Computed properties of BaAg2GeSe2S2 (Fmm2)

This crystal was modelled from BaAg2GeS4 (I-42m) by replacing 50% of the S by Se in an ordered pattern.

Method
VASP relaxed the cell in r2SCAN, with PBE PAW potentials (S, Ge_d, Se, Ag, Ba_sv_GW), a 520 eV cutoff, Gaussian smearing of 0.1 eV. That geometry also served for the hybrid PBE0 (PySCF). A copy was also relaxed with PBEsol (VASP).

Computing times, on virtual CPUs of a shared Intel Xeon server
Method | k-points | One run
r2SCAN (VASP) | 7×7×7 | not given
r2SCAN (GPAW) | 7×7×7 | 4.9 min on 8 CPUs
PBEsol (VASP) | 7×7×7 | not given
revTPSS (VASP) | 7×7×7 | not given
PBE0 (PySCF) | 4×4×4 | not given
One run is the wall time to compute the 8-atom cell from scratch, at fixed geometry with those k-points, plus any analysis of its bands, orbitals and charges, which differs between methods.

A machine-learned potential finds that this structure, once disturbed, distorts and gains at least 9 meV per atom. The formation energy's elemental references include the S8 molecule.

Structure
The crystal is orthorhombic (Fmm2). Its primitive cell in extended XYZ format, in Å:
8
Lattice="-3.4587 3.4587 4.1305 3.4587 -3.4587 4.1305 3.5362 3.5362 -4.1305" pbc="T T T"
Se 2.171 2.171 -1.272
Se 1.365 1.365 2.858
S -1.301 1.301 5.458
S 1.301 -1.301 5.458
Ge 0 0 4.216
Ag 3.497 0.039 1.961
Ag 0.039 3.497 1.961
Ba 0 0 0.013

Ba has 4 S at 3.32 to 3.36 and 4 Se at 3.33 to 3.44 Å; Ag has 2 S at 2.65 and 2 Se at 2.67 Å; Ge has 2 S at 2.22 and 2 Se at 2.36 Å.

Properties
Property | r2SCAN | PBE0 | PBEsol
Band gap (eV) | 0.69 | 1.53 | 0.13
Formation energy (eV/atom) | −0.886 | n/a | −0.740
Volume per atom (Å³) | 25.26 | n/a | 24.26
Harmonic-mean electron mass (m_e) | 0.194 | n/a | n/a
Harmonic-mean hole mass (m_e) | 0.50 | n/a | n/a

In r2SCAN the gap is indirect; the valence edge is mainly Ag d, S p and Se p.

Stability
At 0 K, the machine-learned potential SevenNet-l3i5 finds a vibration that is very soft or unstable.